Relaxed structures: MnCoNiSn

Biaxial strain was applied to MnCoNiSn in the (001) plane. Positive strain is tensile. The atoms and the rest of the lattice relaxed, so that the only stress is the imposed one.

MnCoNiSn (F-43m), spin-polarized, relaxed in AM05 (VASP):
{"group": "F-43m", "cell": {"a": 5.932}, "sites": [["Co", "4d", 0.25, 0.25, 0.75], ["Mn", "4a", 0, 0, 0], ["Ni", "4c", 0.25, 0.25, 0.25], ["Sn", "4b", 0, 0, 0.5]]}

MnCoNiSn (F-43m), -1% biaxial strain in the (001) plane, spin-polarized, relaxed in r2SCAN (our DFT code):
{"group": "I-4m2", "cell": {"a": 4.226, "c": 6.11}, "sites": [["Co", "2d", 0, 0.5, 0.75], ["Mn", "2a", 0, 0, 0], ["Ni", "2c", 0, 0.5, 0.25], ["Sn", "2b", 0, 0, 0.5]]}

MnCoNiSn (F-43m), -1% biaxial strain in the (001) plane, spin-polarized, relaxed in PBEsol (our DFT code):
{"group": "I-4m2", "cell": {"a": 4.158, "c": 6.078}, "sites": [["Co", "2d", 0, 0.5, 0.75], ["Mn", "2a", 0, 0, 0], ["Ni", "2c", 0, 0.5, 0.25], ["Sn", "2b", 0, 0, 0.5]]}

MnCoNiSn (F-43m), -1% biaxial strain in the (001) plane, spin-polarized, relaxed in AM05 (VASP):
{"group": "I-4m2", "cell": {"a": 4.153, "c": 6.061}, "sites": [["Co", "2d", 0, 0.5, 0.75], ["Mn", "2a", 0, 0, 0], ["Ni", "2c", 0, 0.5, 0.25], ["Sn", "2b", 0, 0, 0.5]]}

MnCoNiSn (F-43m), -1% biaxial strain in the (001) plane, spin-polarized, relaxed in HSE06 (our DFT code):
{"group": "I-4m2", "cell": {"a": 4.261, "c": 6.161}, "sites": [["Co", "2d", 0, 0.5, 0.75], ["Mn", "2a", 0, 0, 0], ["Ni", "2c", 0, 0.5, 0.25], ["Sn", "2b", 0, 0, 0.5]]}

MnCoNiSn (F-43m), -1% biaxial strain in the (001) plane, spin-polarized, relaxed in HISS (our DFT code):
{"group": "I-4m2", "cell": {"a": 4.267, "c": 6.169}, "sites": [["Co", "2d", 0, 0.5, 0.75], ["Mn", "2a", 0, 0, 0], ["Ni", "2c", 0, 0.5, 0.25], ["Sn", "2b", 0, 0, 0.5]]}

MnCoNiSn (F-43m), -0.5% biaxial strain in the (001) plane, spin-polarized, relaxed in r2SCAN (our DFT code):
{"group": "I-4m2", "cell": {"a": 4.248, "c": 6.074}, "sites": [["Co", "2d", 0, 0.5, 0.75], ["Mn", "2a", 0, 0, 0], ["Ni", "2c", 0, 0.5, 0.25], ["Sn", "2b", 0, 0, 0.5]]}

MnCoNiSn (F-43m), -0.5% biaxial strain in the (001) plane, spin-polarized, relaxed in PBEsol (our DFT code):
{"group": "I-4m2", "cell": {"a": 4.179, "c": 6.01}, "sites": [["Co", "2d", 0, 0.5, 0.75], ["Mn", "2a", 0, 0, 0], ["Ni", "2c", 0, 0.5, 0.25], ["Sn", "2b", 0, 0, 0.5]]}

MnCoNiSn (F-43m), -0.5% biaxial strain in the (001) plane, spin-polarized, relaxed in AM05 (VASP):
{"group": "I-4m2", "cell": {"a": 4.174, "c": 5.995}, "sites": [["Co", "2d", 0, 0.5, 0.75], ["Mn", "2a", 0, 0, 0], ["Ni", "2c", 0, 0.5, 0.25], ["Sn", "2b", 0, 0, 0.5]]}

MnCoNiSn (F-43m), -0.5% biaxial strain in the (001) plane, spin-polarized, relaxed in HSE06 (our DFT code):
{"group": "I-4m2", "cell": {"a": 4.283, "c": 6.127}, "sites": [["Co", "2d", 0, 0.5, 0.75], ["Mn", "2a", 0, 0, 0], ["Ni", "2c", 0, 0.5, 0.25], ["Sn", "2b", 0, 0, 0.5]]}

MnCoNiSn (F-43m), -0.5% biaxial strain in the (001) plane, spin-polarized, relaxed in HISS (our DFT code):
{"group": "I-4m2", "cell": {"a": 4.288, "c": 6.134}, "sites": [["Co", "2d", 0, 0.5, 0.75], ["Mn", "2a", 0, 0, 0], ["Ni", "2c", 0, 0.5, 0.25], ["Sn", "2b", 0, 0, 0.5]]}

MnCoNiSn (F-43m), +0.5% biaxial strain in the (001) plane, spin-polarized, relaxed in r2SCAN (our DFT code):
{"group": "I-4m2", "cell": {"a": 4.29, "c": 6.004}, "sites": [["Co", "2d", 0, 0.5, 0.75], ["Mn", "2a", 0, 0, 0], ["Ni", "2c", 0, 0.5, 0.25], ["Sn", "2b", 0, 0, 0.5]]}

MnCoNiSn (F-43m), +0.5% biaxial strain in the (001) plane, spin-polarized, relaxed in PBEsol (our DFT code):
{"group": "I-4m2", "cell": {"a": 4.221, "c": 5.878}, "sites": [["Co", "2c", 0, 0.5, 0.25], ["Mn", "2a", 0, 0, 0], ["Ni", "2d", 0, 0.5, 0.75], ["Sn", "2b", 0, 0, 0.5]]}

MnCoNiSn (F-43m), +0.5% biaxial strain in the (001) plane, spin-polarized, relaxed in AM05 (VASP):
{"group": "I-4m2", "cell": {"a": 4.216, "c": 5.876}, "sites": [["Co", "2c", 0, 0.5, 0.25], ["Mn", "2a", 0, 0, 0], ["Ni", "2d", 0, 0.5, 0.75], ["Sn", "2b", 0, 0, 0.5]]}

MnCoNiSn (F-43m), +0.5% biaxial strain in the (001) plane, spin-polarized, relaxed in HSE06 (our DFT code):
{"group": "I-4m2", "cell": {"a": 4.326, "c": 6.055}, "sites": [["Co", "2d", 0, 0.5, 0.75], ["Mn", "2a", 0, 0, 0], ["Ni", "2c", 0, 0.5, 0.25], ["Sn", "2b", 0, 0, 0.5]]}

MnCoNiSn (F-43m), +0.5% biaxial strain in the (001) plane, spin-polarized, relaxed in HISS (our DFT code):
{"group": "I-4m2", "cell": {"a": 4.332, "c": 6.063}, "sites": [["Co", "2d", 0, 0.5, 0.75], ["Mn", "2a", 0, 0, 0], ["Ni", "2c", 0, 0.5, 0.25], ["Sn", "2b", 0, 0, 0.5]]}

MnCoNiSn (F-43m), +1% biaxial strain in the (001) plane, spin-polarized, relaxed in r2SCAN (our DFT code):
{"group": "I-4m2", "cell": {"a": 4.312, "c": 5.973}, "sites": [["Co", "2c", 0, 0.5, 0.25], ["Mn", "2a", 0, 0, 0], ["Ni", "2d", 0, 0.5, 0.75], ["Sn", "2b", 0, 0, 0.5]]}

MnCoNiSn (F-43m), +1% biaxial strain in the (001) plane, spin-polarized, relaxed in PBEsol (our DFT code):
{"group": "I-4m2", "cell": {"a": 4.242, "c": 5.827}, "sites": [["Co", "2c", 0, 0.5, 0.25], ["Mn", "2a", 0, 0, 0], ["Ni", "2d", 0, 0.5, 0.75], ["Sn", "2b", 0, 0, 0.5]]}

MnCoNiSn (F-43m), +1% biaxial strain in the (001) plane, spin-polarized, relaxed in AM05 (VASP):
{"group": "I-4m2", "cell": {"a": 4.237, "c": 5.825}, "sites": [["Co", "2d", 0, 0.5, 0.75], ["Mn", "2a", 0, 0, 0], ["Ni", "2c", 0, 0.5, 0.25], ["Sn", "2b", 0, 0, 0.5]]}

MnCoNiSn (F-43m), +1% biaxial strain in the (001) plane, spin-polarized, relaxed in HSE06 (our DFT code):
{"group": "I-4m2", "cell": {"a": 4.347, "c": 6.026}, "sites": [["Co", "2d", 0, 0.5, 0.75], ["Mn", "2a", 0, 0, 0], ["Ni", "2c", 0, 0.5, 0.25], ["Sn", "2b", 0, 0, 0.5]]}

MnCoNiSn (F-43m), +1% biaxial strain in the (001) plane, spin-polarized, relaxed in HISS (our DFT code):
{"group": "I-4m2", "cell": {"a": 4.353, "c": 6.036}, "sites": [["Co", "2d", 0, 0.5, 0.75], ["Mn", "2a", 0, 0, 0], ["Ni", "2c", 0, 0.5, 0.25], ["Sn", "2b", 0, 0, 0.5]]}

MnCoNiSn (F-43m), +1% biaxial strain in the (001) plane, other dimensions held, spin-polarized, relaxed in r2SCAN (our DFT code):
{"group": "I-4m2", "cell": {"a": 4.312, "c": 6.037}, "sites": [["Co", "2c", 0, 0.5, 0.25], ["Mn", "2a", 0, 0, 0], ["Ni", "2d", 0, 0.5, 0.75], ["Sn", "2b", 0, 0, 0.5]]}

MnCoNiSn (F-43m), +1% biaxial strain in the (001) plane, other dimensions held, spin-polarized, relaxed in PBEsol (our DFT code):
{"group": "I-4m2", "cell": {"a": 4.242, "c": 5.94}, "sites": [["Co", "2c", 0, 0.5, 0.25], ["Mn", "2a", 0, 0, 0], ["Ni", "2d", 0, 0.5, 0.75], ["Sn", "2b", 0, 0, 0.5]]}

MnCoNiSn (F-43m), +1% biaxial strain in the (001) plane, other dimensions held, spin-polarized, relaxed in AM05 (VASP):
{"group": "I-4m2", "cell": {"a": 4.237, "c": 5.932}, "sites": [["Co", "2d", 0, 0.5, 0.75], ["Mn", "2a", 0, 0, 0], ["Ni", "2c", 0, 0.5, 0.25], ["Sn", "2b", 0, 0, 0.5]]}

MnCoNiSn (F-43m), +1% biaxial strain in the (001) plane, other dimensions held, spin-polarized, relaxed in HSE06 (our DFT code):
{"group": "I-4m2", "cell": {"a": 4.347, "c": 6.087}, "sites": [["Co", "2d", 0, 0.5, 0.75], ["Mn", "2a", 0, 0, 0], ["Ni", "2c", 0, 0.5, 0.25], ["Sn", "2b", 0, 0, 0.5]]}

MnCoNiSn (F-43m), +1% biaxial strain in the (001) plane, other dimensions held, spin-polarized, relaxed in HISS (our DFT code):
{"group": "I-4m2", "cell": {"a": 4.353, "c": 6.095}, "sites": [["Co", "2d", 0, 0.5, 0.75], ["Mn", "2a", 0, 0, 0], ["Ni", "2c", 0, 0.5, 0.25], ["Sn", "2b", 0, 0, 0.5]]}
